Relaxed structures: GaAl3N4

Biaxial strain was applied to GaAl3N4 in the (001) plane. Positive strain is tensile. Indices refer to the conventional cell of the ordered crystal (C2/m). On the cubic axes of the simpler crystal in which Al and Ga aren't told apart, (001) is of the type {311}. The atoms and the rest of the lattice relaxed, so that the only stress is the imposed one.

GaAl3N4 (C2/m), relaxed in MS2 (VASP):
{"group": "C2/m", "cell": {"a": 9.57, "b": 2.883, "c": 4.995, "beta": 100.04}, "sites": [["Al", "2d", 0, 0.5, 0.5], ["Al", "4i", 0.2484, 0.5, 0.25], ["Ga", "2a", 0, 0, 0], ["N", "4i", 0.1261, 0, 0.381], ["N", "4i", 0.1295, 0.5, 0.8705]]}

GaAl3N4 (C2/m), relaxed in OFR2 (VASP):
{"group": "C2/m", "cell": {"a": 9.6, "b": 2.894, "c": 5.015, "beta": 100.03}, "sites": [["Al", "2d", 0, 0.5, 0.5], ["Al", "4i", 0.2487, 0.5, 0.2503], ["Ga", "2a", 0, 0, 0], ["N", "4i", 0.1261, 0, 0.3805], ["N", "4i", 0.1291, 0.5, 0.8709]]}

GaAl3N4 (C2/m), -1% biaxial strain in the (001) plane, relaxed in r2SCAN (VASP):
{"group": "C2/m", "cell": {"a": 9.484, "b": 2.859, "c": 5.027, "beta": 99.49}, "sites": [["Al", "2d", 0, 0.5, 0.5], ["Al", "4i", 0.249, 0.5, 0.2509], ["Ga", "2a", 0, 0, 0], ["N", "4i", 0.1261, 0, 0.381], ["N", "4i", 0.1293, 0.5, 0.8708]]}

GaAl3N4 (C2/m), -1% biaxial strain in the (001) plane, relaxed in PBEsol (VASP):
{"group": "C2/m", "cell": {"a": 9.501, "b": 2.864, "c": 5.036, "beta": 99.5}, "sites": [["Al", "2d", 0, 0.5, 0.5], ["Al", "4i", 0.2487, 0.5, 0.2507], ["Ga", "2a", 0, 0, 0], ["N", "4i", 0.1261, 0, 0.3809], ["N", "4i", 0.1291, 0.5, 0.871]]}

GaAl3N4 (C2/m), -1% biaxial strain in the (001) plane, relaxed in OFR2 (VASP):
{"group": "C2/m", "cell": {"a": 9.504, "b": 2.865, "c": 5.037, "beta": 99.52}, "sites": [["Al", "2d", 0, 0.5, 0.5], ["Al", "4i", 0.2486, 0.5, 0.2506], ["Ga", "2a", 0, 0, 0], ["N", "4i", 0.1261, 0, 0.3808], ["N", "4i", 0.1291, 0.5, 0.871]]}

GaAl3N4 (C2/m), -2% biaxial strain in the (001) plane, relaxed in r2SCAN (VASP):
{"group": "C2/m", "cell": {"a": 9.388, "b": 2.83, "c": 5.052, "beta": 98.99}, "sites": [["Al", "2d", 0, 0.5, 0.5], ["Al", "4i", 0.2489, 0.5, 0.2513], ["Ga", "2a", 0, 0, 0], ["N", "4i", 0.1262, 0, 0.3811], ["N", "4i", 0.1293, 0.5, 0.8707]]}

GaAl3N4 (C2/m), -2% biaxial strain in the (001) plane, relaxed in PBEsol (VASP):
{"group": "C2/m", "cell": {"a": 9.405, "b": 2.836, "c": 5.061, "beta": 99.02}, "sites": [["Al", "2d", 0, 0.5, 0.5], ["Al", "4i", 0.2487, 0.5, 0.2511], ["Ga", "2a", 0, 0, 0], ["N", "4i", 0.1262, 0, 0.3812], ["N", "4i", 0.129, 0.5, 0.871]]}

GaAl3N4 (C2/m), -2% biaxial strain in the (001) plane, relaxed in OFR2 (VASP):
{"group": "C2/m", "cell": {"a": 9.408, "b": 2.836, "c": 5.062, "beta": 99.04}, "sites": [["Al", "2d", 0, 0.5, 0.5], ["Al", "4i", 0.2486, 0.5, 0.251], ["Ga", "2a", 0, 0, 0], ["N", "4i", 0.1262, 0, 0.3811], ["N", "4i", 0.1291, 0.5, 0.871]]}

GaAl3N4 (C2/m), -3% biaxial strain in the (001) plane, relaxed in r2SCAN (VASP):
{"group": "C2/m", "cell": {"a": 9.293, "b": 2.801, "c": 5.079, "beta": 98.53}, "sites": [["Al", "2d", 0, 0.5, 0.5], ["Al", "4i", 0.2489, 0.5, 0.2518], ["Ga", "2a", 0, 0, 0], ["N", "4i", 0.1262, 0, 0.3812], ["N", "4i", 0.1293, 0.5, 0.8705]]}

GaAl3N4 (C2/m), -3% biaxial strain in the (001) plane, relaxed in PBEsol (VASP):
{"group": "C2/m", "cell": {"a": 9.31, "b": 2.807, "c": 5.088, "beta": 98.59}, "sites": [["Al", "2d", 0, 0.5, 0.5], ["Al", "4i", 0.2486, 0.5, 0.2515], ["Ga", "2a", 0, 0, 0], ["N", "4i", 0.1262, 0, 0.3814], ["N", "4i", 0.129, 0.5, 0.8709]]}

GaAl3N4 (C2/m), -3% biaxial strain in the (001) plane, relaxed in MS2 (VASP):
{"group": "C2/m", "cell": {"a": 9.283, "b": 2.797, "c": 5.073, "beta": 98.45}, "sites": [["Al", "2d", 0, 0.5, 0.5], ["Al", "4i", 0.2484, 0.5, 0.2513], ["Ga", "2a", 0, 0, 0], ["N", "4i", 0.1263, 0, 0.3822], ["N", "4i", 0.129, 0.5, 0.8713]]}

GaAl3N4 (C2/m), -3% biaxial strain in the (001) plane, relaxed in OFR2 (VASP):
{"group": "C2/m", "cell": {"a": 9.313, "b": 2.807, "c": 5.089, "beta": 98.6}, "sites": [["Al", "2d", 0, 0.5, 0.5], ["Al", "4i", 0.2486, 0.5, 0.2515], ["Ga", "2a", 0, 0, 0], ["N", "4i", 0.1262, 0, 0.3813], ["N", "4i", 0.129, 0.5, 0.8709]]}

GaAl3N4 (C2/m), -3% biaxial strain in the (001) plane, other dimensions held, relaxed in r2SCAN (VASP):
{"group": "C2/m", "cell": {"a": 9.293, "b": 2.801, "c": 5.0, "beta": 99.73}, "sites": [["Al", "2d", 0, 0.5, 0.5], ["Al", "4i", 0.2488, 0.5, 0.2511], ["Ga", "2a", 0, 0, 0], ["N", "4i", 0.1261, 0, 0.381], ["N", "4i", 0.1294, 0.5, 0.8703]]}

GaAl3N4 (C2/m), -3% biaxial strain in the (001) plane, other dimensions held, relaxed in PBEsol (VASP):
{"group": "C2/m", "cell": {"a": 9.309, "b": 2.807, "c": 5.009, "beta": 99.73}, "sites": [["Al", "2d", 0, 0.5, 0.5], ["Al", "4i", 0.2486, 0.5, 0.2509], ["Ga", "2a", 0, 0, 0], ["N", "4i", 0.1261, 0, 0.381], ["N", "4i", 0.1291, 0.5, 0.8706]]}

GaAl3N4 (C2/m), -3% biaxial strain in the (001) plane, other dimensions held, relaxed in OFR2 (VASP):
{"group": "C2/m", "cell": {"a": 9.312, "b": 2.807, "c": 5.01, "beta": 99.73}, "sites": [["Al", "2d", 0, 0.5, 0.5], ["Al", "4i", 0.2486, 0.5, 0.2509], ["Ga", "2a", 0, 0, 0], ["N", "4i", 0.1261, 0, 0.3809], ["N", "4i", 0.1291, 0.5, 0.8706]]}
